Crystal record: In6NSb5 (P-4m2)

This crystal was built from In6AsSb5 (P-4m2; itself made from InSb by substitution) by replacing As by N.

We optimised the atoms and lattice with plane-wave PBE in VASP, keeping the symmetry. We then ran r2SCAN (VASP) on the result. For comparison we relaxed it with the machine-learned potential PET-OMat-S.

Computing times, on virtual CPUs of a shared server
Method | k-points | One run
PBE (VASP) | 6×6×2 | 3.1 min on 4 CPUs
r2SCAN (VASP) | 6×6×2 | 22 min on 6 CPUs
PET-OMat-S | n/a | under 1 s on 1 CPU
One run is the wall time to compute the 12-atom cell from scratch, at fixed geometry with those k-points, plus any analysis of its bands, orbitals and charges, which differs between methods.

The density of states is a broadened average over interpolated bands, and can be 20% or more from the value at the Fermi level itself.

Method | Formation energy (eV/atom) | Volume per atom (Å³) | Bulk modulus (GPa) | Density of states within 0.4 eV of E_F (states/eV per atom)
PBE | 0.072 | 32.18 | n/a | 0.17
PET-OMat-S | 0.061 | 32.17 | 42 | n/a
r2SCAN | n/a | n/a | n/a | 0.13

It has no band gap in PBE.

At 0 K, PET-OMat-S finds no imaginary vibration in a supercell of 48 atoms. In PBE it is unstable against its elements.

Tetragonal, P-4m2 (No. 115), with a = 4.507 Å, c = 19.012 Å
N 1c (1/2, 1/2, 1/2)
In 2g (0, 1/2, 0.4543), 2g (1/2, 0, 0.2732), 2g (0, 1/2, 0.0911)
Sb 2f (1/2, 1/2, 0.1816), 1a (0, 0, 0), 2e (0, 0, 0.3625)